Relaxed structures: Na3LiWO5

Films of Na3LiWO5 were cut with (001), (010), (100) or (110) faces. Each has the bulk's composition, and bare surfaces. The in-plane lattice was held at the bulk's, and all atoms relaxed.

Na3LiWO5 (P-1), relaxed in HSE06:
{"group": "P-1", "cell": {"a": 5.632, "b": 5.982, "c": 7.64, "alpha": 76.43, "beta": 70.91, "gamma": 73.7}, "sites": [["Li", "2i", 0.3877, 0.8572, 0.6495], ["Na", "2i", 0.02, 0.2486, 0.4887], ["Na", "2i", 0.1783, 0.0536, 0.1176], ["Na", "2i", 0.201, 0.5539, 0.0902], ["O", "2i", 0.1465, 0.1682, 0.7698], ["O", "2i", 0.1508, 0.6195, 0.7722], ["O", "2i", 0.3477, 0.919, 0.3935], ["O", "2i", 0.352, 0.4473, 0.4286], ["O", "2i", 0.4855, 0.2732, 0.9228], ["W", "2i", 0.3988, 0.3399, 0.7045]]}

Na3LiWO5 (P-1), relaxed in PBEsol:
{"group": "P-1", "cell": {"a": 5.629, "b": 5.996, "c": 7.546, "alpha": 76.41, "beta": 71.4, "gamma": 73.6}, "sites": [["Li", "2i", 0.3895, 0.8575, 0.6535], ["Na", "2i", 0.0184, 0.2473, 0.4899], ["Na", "2i", 0.1776, 0.0538, 0.1151], ["Na", "2i", 0.2012, 0.5507, 0.0947], ["O", "2i", 0.1458, 0.1668, 0.7715], ["O", "2i", 0.1505, 0.6205, 0.7736], ["O", "2i", 0.3463, 0.9207, 0.3937], ["O", "2i", 0.3501, 0.4481, 0.4267], ["O", "2i", 0.4874, 0.2709, 0.9281], ["W", "2i", 0.3989, 0.3395, 0.7052]]}

Na3LiWO5 (P-1), relaxed in r2SCAN:
{"group": "P-1", "cell": {"a": 5.612, "b": 5.996, "c": 7.48, "alpha": 76.5, "beta": 71.82, "gamma": 73.55}, "sites": [["Li", "2i", 0.3902, 0.8574, 0.6555], ["Na", "2i", 0.019, 0.2466, 0.4896], ["Na", "2i", 0.1741, 0.0542, 0.1143], ["Na", "2i", 0.2009, 0.5477, 0.0995], ["O", "2i", 0.1471, 0.1676, 0.772], ["O", "2i", 0.1518, 0.6201, 0.7749], ["O", "2i", 0.3456, 0.9202, 0.3931], ["O", "2i", 0.3491, 0.4496, 0.4237], ["O", "2i", 0.4879, 0.2686, 0.9324], ["W", "2i", 0.4006, 0.3392, 0.7076]]}

Na3LiWO5 (P-1), relaxed in r2SCAN+D3(BJ):
{"group": "P-1", "cell": {"a": 5.58, "b": 5.97, "c": 7.361, "alpha": 76.5, "beta": 72.3, "gamma": 73.49}, "sites": [["Li", "2i", 0.3919, 0.8572, 0.6591], ["Na", "2i", 0.0185, 0.2454, 0.4898], ["Na", "2i", 0.1713, 0.0548, 0.1135], ["Na", "2i", 0.2007, 0.5454, 0.1034], ["O", "2i", 0.1474, 0.1661, 0.7737], ["O", "2i", 0.1527, 0.6205, 0.7764], ["O", "2i", 0.3444, 0.9214, 0.3929], ["O", "2i", 0.3473, 0.4502, 0.4215], ["O", "2i", 0.4896, 0.266, 0.9375], ["W", "2i", 0.4012, 0.3382, 0.7091]]}

The (001) surface of Na3LiWO5 (P-1), 14.1 Å film, relaxed in HSE06:
40
Lattice="5.9815 0.0035 0 -1.583 5.4049 0 0 0 26.0999" pbc="T T F"
O 3.726 2.579 6.437
Na 2.203 4.101 6.87
Na -0.854 4.376 6.897
O 2.453 0.365 7.553
O 5.137 0.373 7.614
W 3.821 1.627 7.943
Li 0.828 1.439 8.444
O 5.158 2.787 8.693
O 2.395 2.694 8.907
Na 0.782 4.364 9.462
Na 3.766 4.536 9.607
O 3.739 0.816 10.014
O 0.999 0.703 10.251
Li 5.299 2.053 10.526
W 2.345 1.849 10.943
O 1.029 3.099 11.389
O 3.724 3.083 11.42
Na -0.622 4.615 12.231
Na 2.373 4.683 12.408
O 2.451 0.956 12.512
O 5.485 0.481 13.588
Na 3.98 2.158 13.692
Na 0.993 2.223 13.869
O -0.657 3.739 14.711
O 2.629 3.759 14.679
W 4.008 4.992 15.157
Li 1.055 4.789 15.574
O 0.955 0.73 15.849
O 4.197 0.621 16.086
Na 2.588 2.305 16.493
Na -0.41 2.474 16.638
O 3.958 4.148 17.193
O 1.195 4.054 17.407
Li -0.456 5.399 17.656
W 2.533 5.214 18.157
O 2.8 1.064 18.486
O 5.484 1.072 18.547
Na 1.225 2.462 19.203
Na 4.15 2.74 19.23
O 2.627 4.262 19.663

The (001) surface of Na3LiWO5 (P-1), 14.1 Å film, relaxed in PBEsol:
40
Lattice="5.9952 0.0008 0 -1.589 5.3993 0 0 0 26.0999" pbc="T T F"
O 3.738 2.555 6.456
Na 2.212 4.067 6.897
Na -0.851 4.334 6.918
O 2.456 0.33 7.576
O 5.161 0.336 7.637
W 3.835 1.596 7.974
Li 0.827 1.413 8.461
O -0.812 2.762 8.724
O 2.402 2.672 8.935
Na 0.782 4.34 9.488
Na 3.779 4.504 9.623
O 3.753 0.784 10.036
O 0.995 0.675 10.269
Li 5.323 2.02 10.567
W 2.351 1.832 10.961
O 1.023 3.086 11.413
O 3.74 3.069 11.441
Na -0.623 4.601 12.247
Na 2.382 4.677 12.398
O 2.456 0.933 12.543
O 5.497 0.499 13.556
Na 3.983 2.153 13.702
Na 0.992 2.229 13.852
O -0.653 3.744 14.687
O 2.625 3.762 14.659
W 4.014 4.999 15.139
Li 1.041 4.81 15.533
O 0.964 0.755 15.831
O 4.201 0.648 16.064
Na 2.585 2.327 16.477
Na -0.413 2.489 16.612
O 3.963 4.159 17.165
O 1.182 4.068 17.376
Li 1.131 0.017 17.639
W 2.529 5.235 18.126
O 2.793 1.095 18.463
O 5.497 1.101 18.524
Na 1.221 2.495 19.182
Na 4.153 2.764 19.203
O 2.627 4.275 19.644

The (001) surface of Na3LiWO5 (P-1), 14.1 Å film, relaxed in r2SCAN:
40
Lattice="5.9961 0.0001 0 -1.5899 5.3822 0 0 0 26.0999" pbc="T T F"
O 3.764 2.513 6.468
Na 2.224 4.016 6.919
Na -0.836 4.298 6.936
O 2.472 0.297 7.598
O 5.171 0.3 7.663
W 3.849 1.565 7.986
Li 0.841 1.376 8.483
O -0.802 2.724 8.744
O 2.421 2.638 8.941
Na 0.796 4.293 9.5
Na 3.795 4.46 9.641
O 3.763 0.74 10.079
O 1.011 0.642 10.29
Li 5.338 1.983 10.597
W 2.363 1.793 10.994
O 1.035 3.052 11.428
O 3.748 3.034 11.46
Na -0.615 4.558 12.257
Na 2.395 4.665 12.365
O 2.453 0.913 12.578
O 5.502 0.513 13.522
Na 3.97 2.143 13.734
Na 0.984 2.25 13.843
O 2.617 3.774 14.64
O -0.666 3.756 14.672
W 4.002 5.015 15.106
Li 1.027 4.825 15.503
O 0.947 0.784 15.81
O 4.192 0.686 16.021
Na 2.57 2.348 16.459
Na -0.427 2.515 16.599
O 3.944 4.17 17.159
O 1.17 4.084 17.356
Li 1.117 0.05 17.617
W 2.515 5.243 18.114
O 2.783 1.125 18.437
O 5.483 1.129 18.502
Na 1.204 2.51 19.164
Na 4.141 2.792 19.181
O 2.601 4.295 19.632

The (001) surface of Na3LiWO5 (P-1), 14.1 Å film, relaxed in r2SCAN+D3(BJ):
40
Lattice="5.9696 -0.0019 0 -1.5846 5.3505 0 0 0 26.0999" pbc="T T F"
O 3.756 2.456 6.505
Na 2.209 3.943 6.968
Na -0.824 4.232 6.972
O 2.459 0.254 7.642
O 5.158 0.251 7.704
W 3.84 1.516 8.028
Li 0.838 1.33 8.527
O -0.787 2.674 8.786
O 2.413 2.59 8.979
Na 0.791 4.233 9.537
Na 3.788 4.396 9.675
O 3.754 0.691 10.123
O 1.005 0.601 10.326
Li 5.324 1.931 10.649
W 2.355 1.754 11.027
O 1.028 3.013 11.457
O 3.741 2.991 11.487
Na -0.61 4.508 12.271
Na 2.393 4.635 12.348
O 2.44 0.885 12.615
O 5.479 0.53 13.485
Na 3.942 2.13 13.752
Na 0.975 2.259 13.829
O -0.663 3.754 14.643
O 2.594 3.775 14.613
W 3.979 5.011 15.073
Li 1.01 4.834 15.451
O 0.945 0.815 15.773
O 4.165 0.724 15.977
Na 2.547 2.369 16.425
Na -0.426 2.534 16.562
O 3.922 4.175 17.121
O 1.152 4.094 17.314
Li 1.111 0.086 17.573
W 2.494 5.249 18.072
O 2.761 1.163 18.396
O 5.46 1.161 18.458
Na 1.189 2.535 19.127
Na 4.125 2.823 19.132
O 2.578 4.309 19.595

The (010) surface of Na3LiWO5 (P-1), 11.4 Å film, relaxed in HSE06:
40
Lattice="5.6316 -0.039 0 -2.4558 7.2393 0 0 0 23.7442" pbc="T T F"
Na 4.57 0.599 6.597
O 0.367 4.424 6.754
O 2.663 5.762 7.24
Li 0.949 2.829 7.328
Na 3.953 3.938 7.572
O 0.245 7.022 7.641
W 1.077 5.475 8.078
O -0.355 2.015 8.303
O 1.89 3.463 8.761
Na -1.763 6.941 8.767
Na 3.33 1.222 9.3
O -0.335 4.66 9.349
O 1.8 6.162 9.746
W 0.415 2.778 9.967
O 1.297 1.233 10.32
Na 3.211 4.385 10.446
O 4.482 2.411 10.891
Li 0.438 5.499 11.022
O 1.157 3.679 11.424
Na 5.285 0.02 11.557
Na 2.577 1.781 12.187
O -1.383 5.4 12.32
Li -0.664 3.581 12.723
O 0.924 6.63 12.853
Na 2.195 4.656 13.298
O 0.933 0.607 13.424
W -0.64 6.302 13.777
O 3.606 2.878 13.998
Na 4.531 0.579 14.444
O 0.11 4.42 14.395
Na 1.537 2.139 14.978
O 3.515 5.578 14.984
O 0.129 7.064 15.441
W 4.328 3.565 15.666
O -0.471 2.058 16.104
Na 1.452 5.102 16.172
Li -1.175 6.251 16.416
O 2.743 3.278 16.504
O -0.593 4.656 16.991
Na 3.292 1.202 17.147

The (010) surface of Na3LiWO5 (P-1), 11.4 Å film, relaxed in PBEsol:
40
Lattice="5.6283 -0.0011 0 -2.4061 7.1525 0 0 0 23.7442" pbc="T T F"
Na 4.577 0.611 6.578
O 0.416 4.342 6.739
O 2.721 5.699 7.223
Li 1.013 2.747 7.334
Na 4.004 3.893 7.564
O 0.286 6.968 7.61
W 1.126 5.412 8.067
O -0.33 1.964 8.301
O 1.937 3.419 8.767
Na -1.706 6.835 8.765
Na 3.345 1.225 9.296
O -0.308 4.608 9.341
O 1.839 6.113 9.742
W 0.436 2.745 9.969
O 1.33 1.189 10.328
Na 3.231 4.351 10.452
O 4.493 2.404 10.905
Li 0.451 5.472 11.032
O 1.181 3.65 11.442
Na 5.283 0.065 11.555
Na 2.587 1.771 12.19
O -1.346 5.34 12.302
Li -0.616 3.517 12.713
O 0.97 6.585 12.839
Na 2.232 4.637 13.292
O 0.911 0.648 13.416
W -0.601 6.245 13.775
O 3.624 2.876 14.002
Na 4.524 0.611 14.448
O 0.143 4.382 14.403
Na 1.541 2.155 14.98
O 3.527 5.57 14.977
O 0.165 7.026 15.443
W 4.337 3.576 15.678
O -0.451 2.022 16.134
Na 1.459 5.096 16.18
Li -1.178 6.243 16.41
O 2.742 3.29 16.521
O -0.581 4.648 17.005
Na 3.292 1.225 17.166

The (010) surface of Na3LiWO5 (P-1), 11.4 Å film, relaxed in r2SCAN:
40
Lattice="5.6121 0.0249 0 -2.3662 7.0962 0 0 0 23.7442" pbc="T T F"
Na 4.585 0.636 6.565
O 0.447 4.307 6.743
O 2.742 5.67 7.224
Li 1.047 2.707 7.333
Na 4.021 3.87 7.574
O 0.316 6.944 7.595
W 1.145 5.392 8.058
O -0.302 1.937 8.307
O 1.966 3.377 8.775
Na -1.669 6.769 8.77
Na 3.345 1.247 9.289
O -0.287 4.592 9.336
O 1.86 6.091 9.732
W 0.465 2.712 9.975
O 1.343 1.16 10.344
Na 3.248 4.342 10.453
O 4.504 2.404 10.907
Li 0.471 5.454 11.023
O 1.205 3.63 11.437
Na 5.251 0.089 11.552
Na 2.604 1.772 12.193
O -1.328 5.302 12.307
Li -0.594 3.478 12.721
O 0.985 6.553 12.837
Na 2.241 4.615 13.291
O 0.9 0.676 13.4
W -0.588 6.22 13.769
O 3.629 2.866 14.013
O 0.164 4.341 14.408
Na 4.51 0.614 14.455
Na 1.546 2.163 14.974
O 3.523 5.58 14.97
O 0.179 6.995 15.437
W 4.344 3.565 15.686
O -0.439 1.988 16.149
Na 1.468 5.087 16.17
Li -1.171 6.225 16.411
O 2.747 3.287 16.52
O -0.57 4.625 17.002
Na 3.271 1.225 17.179

The (010) surface of Na3LiWO5 (P-1), 11.4 Å film, relaxed in r2SCAN+D3(BJ):
40
Lattice="5.5793 0.0578 0 -2.3103 6.9883 0 0 0 23.7442" pbc="T T F"
Na 4.571 0.662 6.564
O 0.485 4.216 6.748
O 2.77 5.599 7.22
Li 1.096 2.619 7.355
Na 4.034 3.813 7.587
O 0.345 6.868 7.581
W 1.175 5.318 8.054
O -0.276 1.886 8.326
O 1.994 3.321 8.79
Na -1.617 6.645 8.785
Na 3.339 1.245 9.3
O -0.267 4.534 9.338
O 1.881 6.023 9.726
W 0.485 2.667 9.988
O 1.362 1.117 10.364
Na 3.252 4.3 10.464
O 4.495 2.387 10.925
Li 0.484 5.408 11.023
O 1.224 3.59 11.445
Na 5.212 0.117 11.548
Na 2.608 1.766 12.196
O -1.293 5.223 12.299
Li -0.553 3.405 12.722
O 1.014 6.484 12.82
Na 2.258 4.571 13.28
O 0.879 0.708 13.38
W -0.554 6.146 13.756
O 3.628 2.848 14.018
Na 4.481 0.637 14.445
O 0.198 4.279 14.406
Na 1.547 2.168 14.959
O 3.516 5.55 14.954
O 0.207 6.927 15.418
W 4.335 3.553 15.69
O -0.414 1.945 16.163
Na 1.476 5.058 16.158
Li -1.165 6.194 16.39
O 2.74 3.272 16.524
O -0.555 4.597 16.996
Na 3.249 1.22 17.18

The (100) surface of Na3LiWO5 (P-1), 10.4 Å film, relaxed in HSE06:
40
Lattice="7.6446 0.0158 0 -1.4172 5.8111 0 0 0 23.2051" pbc="T T F"
Na 4.797 0.118 6.406
O 5.131 4.677 7.034
O 5.644 1.947 7.246
Na 0.18 2.135 7.54
Na -0.023 5.155 7.672
O 3.52 0.018 8.23
O 3.209 2.817 8.211
W 5.076 3.388 8.292
Li 5.491 0.404 8.714
O -0.817 3.554 8.927
O 1.188 1.004 9.053
Li 2.606 4.226 9.507
W 2.953 1.246 9.591
O 4.525 4.6 9.714
O 4.845 1.77 9.839
Na 0.024 2.279 10.55
Na -0.932 5.123 10.635
O 2.405 2.597 10.808
O 1.617 5.743 10.866
Na 5.312 0.237 11.584
Na 4.548 3.2 11.621
O -0.819 3.49 12.339
O -0.189 0.825 12.397
Na 1.73 4.109 12.57
Na 2.192 1.143 12.655
O 5.015 1.667 13.366
O 3.918 4.648 13.491
W 6.907 2.192 13.614
Li 5.837 5.022 13.698
O 1.028 2.417 14.152
O 1.616 5.679 14.278
Li 4.369 3.033 14.492
W 4.784 0.049 14.913
O 6.651 0.62 14.994
O 6.341 3.42 14.975
Na 0.822 4.078 15.533
Na 2.035 1.286 15.665
O 4.217 1.49 15.959
O 3.313 4.571 16.171
Na 5.063 3.319 16.799

The (100) surface of Na3LiWO5 (P-1), 10.4 Å film, relaxed in PBEsol:
40
Lattice="7.5464 0.0017 0 -1.4098 5.8271 0 0 0 23.2051" pbc="T T F"
Na 4.769 0.159 6.392
O 5.069 4.688 7.026
O 5.666 1.958 7.261
Na 0.353 2.325 7.56
Na -0.132 5.258 7.61
O 3.462 0.024 8.19
O 3.154 2.809 8.188
W 5.036 3.393 8.303
Li 5.511 0.412 8.7
O -0.76 3.63 8.947
O 1.127 1.013 9.068
Li 2.538 4.249 9.499
W 2.913 1.245 9.575
O 4.459 4.606 9.724
O 4.819 1.781 9.831
Na -0.029 2.275 10.558
Na -0.899 5.153 10.653
O 2.368 2.604 10.805
O 1.599 5.74 10.853
Na 5.244 0.222 11.584
Na 4.484 3.205 11.622
O -0.187 0.821 12.401
O -0.828 3.512 12.352
Na 2.21 1.15 12.647
Na 1.67 4.099 12.552
O 4.908 1.646 13.374
O 3.858 4.648 13.481
W 6.814 2.181 13.63
Li 5.779 5.005 13.706
O 1.053 2.412 14.137
O 1.531 5.622 14.258
Li 4.216 3.015 14.505
W 4.691 0.034 14.902
O 6.573 0.618 15.018
O 6.265 3.403 15.015
Na 1.828 1.1 15.645
Na 0.903 3.994 15.595
O 4.061 1.469 15.944
O 3.249 4.566 16.179
Na 4.958 3.268 16.813

The (100) surface of Na3LiWO5 (P-1), 10.4 Å film, relaxed in r2SCAN:
40
Lattice="7.4803 -0.0009 0 -1.3995 5.8306 0 0 0 23.2051" pbc="T T F"
Na 4.751 0.192 6.407
O 5.027 4.675 7.029
O 5.693 1.966 7.288
Na 0.523 2.461 7.596
Na -0.185 5.323 7.572
O 3.425 0.026 8.187
O 3.125 2.805 8.18
W 5.026 3.391 8.31
Li 5.527 0.42 8.707
O -0.717 3.678 8.949
O 1.1 1.017 9.083
Li 2.516 4.258 9.5
W 2.885 1.241 9.575
O 4.433 4.602 9.727
O 4.8 1.781 9.835
Na -0.064 2.27 10.555
Na -0.879 5.164 10.67
O 2.347 2.602 10.802
O 1.586 5.743 10.851
Na 5.201 0.214 11.582
Na 4.44 3.211 11.623
O -0.187 0.824 12.403
O -0.825 3.513 12.355
Na 1.64 4.093 12.535
Na 2.224 1.156 12.65
O 4.841 1.644 13.371
O 3.809 4.653 13.478
W 6.756 2.184 13.63
Li 5.725 4.998 13.706
O 1.06 2.409 14.122
O 1.478 5.579 14.256
Li 4.114 3.005 14.498
W 4.615 0.034 14.895
O 6.516 0.62 15.025
O 6.216 3.399 15.018
Na 1.638 0.965 15.609
Na 0.946 3.934 15.633
O 3.948 1.459 15.917
O 3.215 4.58 16.176
Na 4.89 3.233 16.798

The (100) surface of Na3LiWO5 (P-1), 10.4 Å film, relaxed in r2SCAN+D3(BJ):
40
Lattice="7.3604 -0.0107 0 -1.3846 5.8067 0 0 0 23.2051" pbc="T T F"
Na 4.675 0.221 6.413
O 4.938 4.671 7.046
O 5.643 1.975 7.286
Na -0.207 5.343 7.539
Na 0.636 2.536 7.617
O 3.361 0.024 8.181
O 3.053 2.792 8.183
W 4.967 3.38 8.323
Li 5.512 0.42 8.706
O -0.664 3.697 8.953
O 1.045 1.012 9.09
Li 2.456 4.249 9.516
W 2.829 1.233 9.572
O 4.366 4.582 9.742
O 4.753 1.777 9.83
Na -0.096 2.26 10.559
Na -0.858 5.148 10.686
O 2.299 2.588 10.804
O 1.553 5.709 10.845
Na 5.121 0.202 11.578
Na 4.36 3.195 11.628
O -0.178 0.82 12.401
O -0.816 3.506 12.36
Na 1.595 4.067 12.519
Na 2.218 1.148 12.646
O 4.729 1.621 13.375
O 3.732 4.623 13.463
W 6.653 2.164 13.634
Li 5.641 4.955 13.689
O 1.076 2.396 14.115
O 1.4 5.518 14.252
Li 3.97 2.978 14.499
W 4.514 0.017 14.882
O 6.429 0.606 15.022
O 6.121 3.373 15.024
Na 1.486 0.872 15.588
Na 0.944 3.872 15.666
O 3.839 1.423 15.919
O 3.159 4.533 16.159
Na 4.807 3.176 16.792

The (110) surface of Na3LiWO5 (P-1), 8.7 Å film, relaxed in HSE06:
40
Lattice="6.9711 -0.031 0 -0.4496 7.6313 0 0 0 19.9492" pbc="T T F"
O 4.15 1.12 6.435
O 3.06 4.506 6.514
Na 1.835 7.469 6.461
Na 6.397 1.308 6.588
Na 0.643 4.175 6.627
O 1.785 2.18 6.698
O 5.371 3.391 6.891
Li 4.899 5.242 6.878
W 3.562 2.776 6.994
O -0.197 6.33 6.96
Na 4.192 0.311 8.84
O 3.524 2.748 8.798
Na 2.641 5.106 8.843
O 4.916 5.77 8.804
W -0.288 6.552 8.781
O 6.476 0.587 8.877
Na 1.343 1.933 8.949
O 1.507 7.137 8.908
Li 5.486 3.873 8.967
O 0.377 4.579 9.114
O -0.229 6.336 10.835
Na 6.226 1.319 11
O 5.612 3.747 11.041
Li 1.634 7.011 10.982
O 1.093 2.666 11.073
Na 3.377 2.942 11.109
O 2.203 5.114 11.145
Na 4.479 5.778 11.106
O 4.045 0.505 11.151
W 0.437 4.363 11.168
W 4.007 0.476 12.955
O 0.346 4.585 12.989
Li 2.221 5.642 13.072
O 1.748 7.492 13.058
O 5.784 1.072 13.251
Na 6.476 6.709 13.322
Na 1.172 1.945 13.361
O 4.06 6.378 13.435
O 3.419 2.133 13.514
Na 5.285 3.415 13.488

The (110) surface of Na3LiWO5 (P-1), 8.7 Å film, relaxed in PBEsol:
40
Lattice="6.9697 -0.0014 0 -0.4175 7.5348 0 0 0 19.9492" pbc="T T F"
O 4.174 1.085 6.437
O 3.06 4.502 6.513
Na 1.902 7.33 6.461
Na 6.418 1.278 6.572
Na 0.658 4.13 6.596
O 1.799 2.149 6.676
O 5.392 3.377 6.859
Li 4.905 5.231 6.864
O -0.182 6.274 6.932
W 3.58 2.756 6.984
Na 4.194 0.333 8.841
O 3.547 2.732 8.8
O 4.93 5.719 8.801
W -0.26 6.468 8.77
O 6.464 0.641 8.884
Na 1.341 1.94 8.927
Na 2.662 5.042 8.85
O 1.543 7.063 8.903
Li 5.498 3.817 8.959
O 0.398 4.511 9.101
O -0.204 6.269 10.848
Na 6.24 1.304 11.022
O 5.621 3.716 11.046
Li 1.666 6.961 10.99
O 4.035 0.512 11.149
O 1.117 2.603 11.065
Na 3.388 2.91 11.108
O 2.234 5.059 11.148
Na 4.502 5.736 11.099
W 0.454 4.312 11.179
W 4.002 0.488 12.966
O 0.376 4.506 13.017
Li 2.259 5.548 13.085
O 1.772 7.401 13.09
O 5.782 1.095 13.273
Na 1.163 1.966 13.378
O 4.104 6.277 13.437
Na 6.506 6.648 13.353
O 3.407 2.159 13.513
Na 5.262 3.449 13.488

The (110) surface of Na3LiWO5 (P-1), 8.7 Å film, relaxed in r2SCAN:
40
Lattice="6.9558 0.0173 0 -0.3964 7.4698 0 0 0 19.9492" pbc="T T F"
O 4.176 1.069 6.451
O 3.043 4.495 6.523
Na 1.941 7.226 6.463
Na 6.421 1.274 6.552
Na 0.653 4.104 6.589
O 1.8 2.132 6.657
O 5.379 3.372 6.834
Li 4.891 5.226 6.858
O -0.172 6.244 6.936
W 3.574 2.741 6.972
O 3.541 2.721 8.785
O 4.933 5.693 8.804
W -0.248 6.431 8.77
Na 4.175 0.352 8.855
O 6.44 0.68 8.88
Na 1.326 1.959 8.91
Na 2.672 5.011 8.855
O 1.553 7.02 8.907
Li 5.5 3.789 8.954
O 0.415 4.461 9.096
O -0.192 6.228 10.853
Na 6.249 1.277 11.039
O 5.626 3.686 11.042
Li 1.679 6.917 10.995
O 1.135 2.557 11.069
Na 3.4 2.885 11.094
O 2.246 5.014 11.145
Na 4.506 5.696 11.094
O 4.034 0.516 11.165
W 0.471 4.258 11.179
W 4.001 0.496 12.977
O 0.395 4.446 13.013
Li 2.287 5.481 13.092
O 1.799 7.334 13.116
O 5.775 1.105 13.292
Na 1.154 1.963 13.397
O 4.136 6.212 13.426
Na 6.526 6.602 13.36
O 3.399 2.168 13.499
Na 5.237 3.481 13.486

The (110) surface of Na3LiWO5 (P-1), 8.7 Å film, relaxed in r2SCAN+D3(BJ):
40
Lattice="6.9159 0.0421 0 -0.3672 7.3511 0 0 0 19.9492" pbc="T T F"
O 4.175 1.037 6.454
Na 6.414 1.258 6.531
O 3.022 4.476 6.527
Na 1.999 7.046 6.467
O 1.802 2.099 6.632
Na 0.654 4.051 6.567
O 5.363 3.351 6.795
Li 4.871 5.201 6.857
O -0.156 6.169 6.936
W 3.568 2.712 6.955
O 3.54 2.694 8.768
O 4.919 5.625 8.807
W -0.227 6.343 8.771
Na 4.143 0.372 8.87
O 6.39 0.732 8.883
Na 1.318 1.964 8.891
Na 2.68 4.939 8.865
O 1.57 6.931 8.913
Li 5.482 3.724 8.953
O 0.434 4.376 9.092
O -0.174 6.146 10.857
O 5.606 3.633 11.036
Li 1.694 6.84 10.996
Na 6.225 1.25 11.058
O 1.154 2.481 11.066
Na 3.4 2.841 11.079
O 2.257 4.939 11.142
Na 4.496 5.625 11.085
O 4.003 0.519 11.181
W 0.487 4.179 11.178
W 3.976 0.501 12.994
O 0.416 4.353 13.014
Li 2.305 5.364 13.092
O 1.813 7.214 13.154
O 5.741 1.114 13.317
Na 1.129 1.955 13.418
O 4.154 6.089 13.423
Na 6.522 6.513 13.382
O 3.368 2.176 13.495
Na 5.177 3.519 13.482
